Computed properties of KCu2SbSe4 (I-42m)

KCu2SbSe4 was modelled from KAg2SbSe4 (I-42m) by replacing Ag by Cu.

Our DFT code relaxed the cell in PBEsol, with our DFT code's soft PAW datasets, plane waves to 420 eV, Gaussian smearing of 0.1 eV. A copy was also relaxed with the machine-learned potential PET-OMat-S, r2SCAN (our DFT code) and the hybrid HISS (our DFT code).

Computing times, on virtual CPUs of a shared AMD EPYC server
Method | k-points | One run
PBEsol (our DFT code) | 7×7×7 | 59 s on 1 CPU
r2SCAN (our DFT code) | 7×7×7 | 68 s on 1 CPU
HISS (our DFT code) | 6×6×6 | 79 s on 8 CPUs
HSE06 (our DFT code) | 6×6×6 | 82 s on 8 CPUs
HSE06 (VASP) | 6×6×6 | not given
PET-OMat-S | n/a | under 1 s on 1 CPU
One run is the wall time to compute the 8-atom cell from scratch, at fixed geometry with those k-points, plus any analysis of its bands, orbitals and charges, which differs between methods. HSE06 (VASP) takes its exact exchange from every second k-point along each axis.

Spin-orbit coupling is left out of the properties listed below, though the crystal holds Sb. HISS is a doubly range-separated hybrid on PBE, with exact exchange only at middle range. The density of states is a broadened average over interpolated bands, and can be 20% or more from the value at the Fermi level itself.

Property | Method and value
Band gap (eV) | PBEsol gives 0.00, r2SCAN gives 0.26
Formation energy (eV/atom) | PBEsol gives −0.284, PET-OMat-S gives −0.325, r2SCAN gives −0.404
Volume per atom (Å³) | PBEsol gives 25.90, PET-OMat-S gives 27.28, r2SCAN gives 26.38, HISS gives 26.45
Density of states at E_F (states/eV per atom) | PBEsol gives 0.09
Highest phonon at Γ (cm⁻¹) | PBEsol gives 228, PET-OMat-S gives 221, r2SCAN gives 237, HISS gives 269

It has no band gap in PBEsol, and the states at the Fermi level are mainly Se p and Cu d.

At 0 K, PBEsol finds it unstable, with imaginary vibration at the zone centre (down to 25i cm⁻¹), though HISS finds no imaginary vibration at the zone centre.

Tetragonal, I-42m (No. 121), with a = 6.411 Å, c = 10.081 Å
K 2a (0, 0, 0)
Se 8i (0.215, 0.215, 0.3370)
Cu 4d (0, 1/2, 1/4)
Sb 2b (0, 0, 1/2)